Relaxed structures: C

In pure C, one C atom in 54 was replaced by O or P. All runs used one cell of 54 atoms, in which the atoms and the lattice relaxed.

O substituting for C in C (Fd-3m), 1 in 54, relaxed in PBE:
{"group": "F-43m", "cell": {"a": 10.763}, "sites": [["C", "4c", 0.25, 0.25, 0.25], ["C", "16e", 0.0833, 0.0833, 0.5833], ["C", "16e", 0.0926, 0.0926, 0.9074], ["C", "16e", 0.1665, 0.1665, 0.6665], ["C", "16e", 0.1666, 0.1666, 0.3334], ["C", "24f", 0, 0, 0.3333], ["C", "24g", 0.083, 0.25, 0.75], ["C", "48h", 0.0007, 0.1669, 0.8331], ["C", "48h", 0.0831, 0.0831, 0.2498], ["O", "4a", 0, 0, 0]]}

O substituting for C in C (Fd-3m), 1 in 54, relaxed in r2SCAN:
{"group": "F-43m", "cell": {"a": 10.728}, "sites": [["C", "4c", 0.25, 0.25, 0.25], ["C", "16e", 0.0833, 0.0833, 0.5833], ["C", "16e", 0.0926, 0.0926, 0.9074], ["C", "16e", 0.1665, 0.1665, 0.6665], ["C", "16e", 0.1667, 0.1667, 0.3333], ["C", "24f", 0, 0, 0.3333], ["C", "24g", 0.083, 0.25, 0.75], ["C", "48h", 0.0008, 0.1668, 0.8332], ["C", "48h", 0.0831, 0.0831, 0.2497], ["O", "4a", 0, 0, 0]]}

P substituting for C in C (Fd-3m), 1 in 54, spin-polarized, relaxed in PBE:
{"group": "F-43m", "cell": {"a": 10.816}, "sites": [["C", "4d", 0.25, 0.25, 0.75], ["C", "16e", 0.0832, 0.0832, 0.4168], ["C", "16e", 0.0911, 0.0911, 0.0911], ["C", "16e", 0.1666, 0.1666, 0.3334], ["C", "16e", 0.1666, 0.1666, 0.6666], ["C", "24f", 0, 0, 0.3337], ["C", "24g", 0.0832, 0.25, 0.25], ["C", "48h", 0.0005, 0.1687, 0.1687], ["C", "48h", 0.0831, 0.0831, 0.7495], ["P", "4a", 0, 0, 0]]}

P substituting for C in C (Fd-3m), 1 in 54, spin-polarized, relaxed in r2SCAN:
{"group": "F-43m", "cell": {"a": 10.782}, "sites": [["C", "4c", 0.25, 0.25, 0.25], ["C", "16e", 0.0832, 0.0832, 0.5832], ["C", "16e", 0.0909, 0.0909, 0.9091], ["C", "16e", 0.1666, 0.1666, 0.6666], ["C", "16e", 0.1666, 0.1666, 0.3334], ["C", "24f", 0, 0, 0.3337], ["C", "24g", 0.0831, 0.25, 0.75], ["C", "48h", 0.0005, 0.1687, 0.8313], ["C", "48h", 0.0831, 0.0831, 0.2506], ["P", "4a", 0, 0, 0]]}
